Relaxed structures: Fe4C

In Fe4C, the spins of the Fe atoms were started parallel, alternating in sign from one plane of Fe to the next, or absent. The atoms, the lattice and the sizes of the moments relaxed in each state.

Fe4C (Pm-3m), spins ferromagnetic, relaxed in LDA (Quantum ESPRESSO) (doubtful):
{"group": "Pm-3m", "cell": {"a": 3.673}, "sites": [["C", "1b", 0.5, 0.5, 0.5], ["Fe", "1a", 0, 0, 0], ["Fe", "3c", 0, 0.5, 0.5]]}

Fe4C (Pm-3m), spins alternating (111) planes, relaxed in LDA (Quantum ESPRESSO) (doubtful):
{"group": "Pm-3m", "cell": {"a": 3.631}, "sites": [["C", "1b", 0.5, 0.5, 0.5], ["Fe", "1a", 0, 0, 0], ["Fe", "3c", 0, 0.5, 0.5]]}

Fe4C (Pm-3m), no spin, relaxed in LDA (Quantum ESPRESSO) (doubtful):
{"group": "Pm-3m", "cell": {"a": 3.602}, "sites": [["C", "1b", 0.5, 0.5, 0.5], ["Fe", "1a", 0, 0, 0], ["Fe", "3c", 0, 0.5, 0.5]]}
